Relaxed structures: NbSiC2

In NbSiC2, every Nb atom was replaced by Ti, V, Zr or Ta. Each began in the structure of NbSiC2, and the atoms and the lattice relaxed within its symmetry.

VSiC2 (P63mc), relaxed in PBE (VASP):
{"group": "P6_3mc", "cell": {"a": 3.121, "c": 10.539}, "sites": [["C", "2a", 0, 0, 0.007], ["C", "2b", "1/3", "2/3", 0.7441], ["Si", "2b", "1/3", "2/3", 0.5595], ["V", "2a", 0, 0, 0.3134]]}

TiSiC2 (P63mc), held on the lattice of NbSiC2, relaxed in PBE (VASP):
{"group": "P6_3mc", "cell": {"a": 3.223, "c": 11.055}, "sites": [["C", "2a", 0, 0, 0.0102], ["C", "2b", "1/3", "2/3", 0.7401], ["Si", "2b", "1/3", "2/3", 0.5634], ["Ti", "2a", 0, 0, 0.3102]]}
